Crystal record: CaB2VO6 (P-1)

The starting structure is that of CaB2SnO6 (R-3), with Sn replaced by V.

Method
VASP relaxed the atoms and the lattice in PBE+U, with PBE PAW potentials (B, O, Ca_pv, V_pv), a 520 eV cutoff, Gaussian smearing of 0.05 eV, U = 3.25 eV on V d and 6×6×6 k-points along the computed cell's own vectors. r2SCAN was run once at that geometry, with no U, from the same starting spins. The spins are collinear and spin–orbit coupling is left out, so no moment has an orbital part. An atom's moment is the part within a sphere round it, so the atoms' moments needn't add up to the cell's. In a test, such moments on V to Ni lay typically 0.2 to 0.4 μB from measured ordered moments. In a test, a search of spin orders like the one below ended with antiparallel spins for three in four known antiferromagnets, and with parallel ones for seven in eight ferromagnets.

Computing times, on virtual CPUs of a shared server
Method | k-points | Work | Runs | Total CPU time
PBE+U (VASP) | 6×6×6 | 1 cell of 10 atoms, relaxed | 18 | 5.2 h
r2SCAN (VASP) | 6×6×6 | 1 cell of 10 atoms, fixed geometry | 1 | 30 min
A total includes any relaxation, mostly from another method's geometry, and further runs for band edges, spin states, other properties or references, whose cells and meshes can differ.

The PBE+U formation energy is against the pure elements, each relaxed by the same method but with no U on V. It includes the fitted corrections of Wang et al. (2021) that the Materials Project uses: −0.687 eV for each O and −1.700 eV for each V. In a test on known compounds, such values lay typically 0.05 eV per atom from measured enthalpies, and over 0.18 in one case of ten. It doesn't show whether the crystal is stable against other compounds.

Results
Property | Method and value
Net spin moment of the 10-atom cell | PBE+U gives 1.00 μB, r2SCAN gives 1.00 μB
Formation energy | PBE+U gives −2.921 eV/atom
Volume | PBE+U gives 10.65 Å³ per atom

In PBE+U the state given has parallel spins, and a gap at the computed k-points. Its spins started with sizes of 3 μB on V. The crystal was first relaxed from a start with parallel spins, and two other patterns of signs were then tried at that geometry. The first state was taken further. The nearest other had antiparallel spins that cancel, and lay 2 meV per atom of V above it. So small a difference leaves the true order open. While the symmetry was kept, the lowest of these states had partly filled d levels and no gap. So it was relaxed again with no symmetry, which lets the d orbitals fill otherwise. That lowered it by 41 meV per atom, and gave the structure and values here. The orders weren't compared again. Any distortions of under 0.02 Å were then averaged out. The crystal started in the space group R-3 and ended in P-1. That change may belong to this one state at 0 K, and need not be seen in a sample.

Structure
The crystal is triclinic (P-1). Its 10-atom cell in fractional coordinates:
a, b, c = 4.869, 4.811, 5.946 Å; α, β, γ = 113.61°, 113.27°, 59.38°
B 0.7628 0.755 0.2874
B 0.2356 0.2371 0.7088
O 0.4966 0.7122 0.2757
O 0.7112 0.0674 0.2839
O 0.9336 0.5011 0.7191
O 0.5018 0.28 0.7205
O 0.2872 0.9247 0.7123
O 0.0648 0.4911 0.2772
Ca 0.9992 0.9961 0.9981
V 0.4992 0.4961 0.4981

Spin moments in μB, in the same order of atoms:
PBE+U: 0.00 0.00 −0.01 −0.03 0.00 −0.01 −0.03 0.00 0.00 1.02
r2SCAN: 0.01 0.01 −0.01 −0.03 0.01 −0.01 −0.03 0.01 0.01 1.01